Relaxed structures: BaO2

A uniaxial stress strained BaO2 along [100]. Positive strain is tensile. The atoms and the rest of the lattice relaxed, so that the only stress is the imposed one.

BaO2 (I4/mmm), relaxed in GAM (VASP):
{"group": "I4/mmm", "cell": {"a": 3.88, "c": 6.95}, "sites": [["Ba", "2a", 0, 0, 0], ["O", "4e", 0, 0, 0.3941]]}

BaO2 (I4/mmm), -1% uniaxial strain along [100], relaxed in r2SCAN (VASP) (doubtful: two programs disagree under PBEsol):
{"group": "Immm", "cell": {"a": 3.771, "b": 3.827, "c": 6.867}, "sites": [["Ba", "2a", 0, 0, 0], ["O", "4i", 0, 0, 0.3914]]}

BaO2 (I4/mmm), -1% uniaxial strain along [100], relaxed in GAM (VASP):
{"group": "Immm", "cell": {"a": 3.841, "b": 3.894, "c": 6.965}, "sites": [["Ba", "2a", 0, 0, 0], ["O", "4i", 0, 0, 0.3943]]}

BaO2 (I4/mmm), -2% uniaxial strain along [100], relaxed in r2SCAN (VASP) (doubtful: two programs disagree under PBEsol):
{"group": "Immm", "cell": {"a": 3.733, "b": 3.846, "c": 6.875}, "sites": [["Ba", "2a", 0, 0, 0], ["O", "4i", 0, 0, 0.3915]]}

BaO2 (I4/mmm), -2% uniaxial strain along [100], relaxed in PBEsol (VASP) (doubtful: two programs disagree under PBEsol):
{"group": "Immm", "cell": {"a": 3.698, "b": 3.811, "c": 6.768}, "sites": [["Ba", "2a", 0, 0, 0], ["O", "4i", 0, 0, 0.3908]]}

BaO2 (I4/mmm), -2% uniaxial strain along [100], relaxed in GAM (VASP):
{"group": "Immm", "cell": {"a": 3.802, "b": 3.908, "c": 6.979}, "sites": [["Ba", "2a", 0, 0, 0], ["O", "4i", 0, 0, 0.3945]]}

BaO2 (I4/mmm), -3% uniaxial strain along [100], relaxed in r2SCAN (VASP) (doubtful: two programs disagree under PBEsol):
{"group": "Immm", "cell": {"a": 3.695, "b": 3.865, "c": 6.881}, "sites": [["Ba", "2a", 0, 0, 0], ["O", "4i", 0, 0, 0.3916]]}

BaO2 (I4/mmm), -3% uniaxial strain along [100], relaxed in PBEsol (VASP) (doubtful: two programs disagree under PBEsol):
{"group": "Immm", "cell": {"a": 3.66, "b": 3.83, "c": 6.774}, "sites": [["Ba", "2a", 0, 0, 0], ["O", "4i", 0, 0, 0.3909]]}

BaO2 (I4/mmm), -3% uniaxial strain along [100], relaxed in GAM (VASP):
{"group": "Immm", "cell": {"a": 3.763, "b": 3.923, "c": 6.99}, "sites": [["Ba", "2a", 0, 0, 0], ["O", "4i", 0, 0, 0.3946]]}

BaO2 (I4/mmm), -3% uniaxial strain along [100], other dimensions held, relaxed in r2SCAN (VASP) (doubtful: two programs disagree under PBEsol):
{"group": "Immm", "cell": {"a": 3.695, "b": 3.809, "c": 6.859}, "sites": [["Ba", "2a", 0, 0, 0], ["O", "4i", 0, 0, 0.3913]]}

BaO2 (I4/mmm), -3% uniaxial strain along [100], other dimensions held, relaxed in PBEsol (VASP) (doubtful: two programs disagree under PBEsol):
{"group": "Immm", "cell": {"a": 3.66, "b": 3.773, "c": 6.752}, "sites": [["Ba", "2a", 0, 0, 0], ["O", "4i", 0, 0, 0.3906]]}

BaO2 (I4/mmm), -3% uniaxial strain along [100], other dimensions held, relaxed in GAM (VASP):
{"group": "Immm", "cell": {"a": 3.763, "b": 3.88, "c": 6.951}, "sites": [["Ba", "2a", 0, 0, 0], ["O", "4i", 0, 0, 0.3942]]}
